Y6Si3TeS2 (C2/m)

Y6Si3TeS2 was built from Y2SiSe (P4/mmm) by replacing Se by Te, then replacing 66.7% of the Te by S in an ordered pattern.

r2SCAN: meta-GGA DFT (our DFT code), gave the structure
HSE06: hybrid DFT (our DFT code), relaxed for itself
PBEsol: plane-wave DFT (our DFT code), relaxed for itself

Computing times, on virtual CPUs of a shared AMD EPYC server
Method | k-points | One run
r2SCAN (our DFT code) | 6×6×4 | 80 s on 1 CPU
PBEsol (our DFT code) | 6×6×4 | 40 s on 1 CPU
rSCAN (VASP) | 6×6×4 | not given
HSE06 (our DFT code) | 6×6×4 | 68 s on 6 CPUs
One run is the wall time to compute the 12-atom cell from scratch, at fixed geometry with those k-points, plus any analysis of its bands, orbitals and charges, which differs between methods.

The formation energy's elemental references include the S8 molecule. HSE06 tends to make a metal's bands too wide and its moments too large, so a GGA is often nearer to measurement. The density of states is a broadened average over interpolated bands, and can be 20% or more from the value at the Fermi level itself.

Formation energy (eV/atom): r2SCAN gives −1.484, HSE06 gives −1.452, PBEsol gives −1.349
Volume per atom (Å³): r2SCAN gives 24.50, HSE06 gives 24.28, PBEsol gives 23.44
Bulk modulus (GPa): PBEsol gives 79
Density of states within 0.4 eV of E_F (states/eV per atom): r2SCAN gives 0.23, HSE06 gives 0.18, PBEsol gives 0.28
Shear modulus (GPa): PBEsol gives 46
Debye temperature from elasticity (K): PBEsol gives 357

It has no band gap in r2SCAN, and the states at the Fermi level are mainly Y d and Si p. It has none in HSE06 either.

At 0 K, r2SCAN finds no imaginary vibration at the zone centre. Its r2SCAN energy of mixing from Y2SiTe and Y2SiS in the P4/mmm structure is +9 meV/atom.

Monoclinic, C2/m (No. 12), with a = 12.926 Å, b = 5.839 Å, c = 8.201 Å, β = 108.2°
Si 2b (0, 1/2, 0), 4i (0.1670, 0, 0.331)
Te 2d (0, 1/2, 1/2)
S 4i (0.1635, 0, 0.833)
Y 4i (0.3264, 0, 0.152), 2c (0, 0, 1/2), 4i (0.3259, 0, 0.674), 2a (0, 0, 0)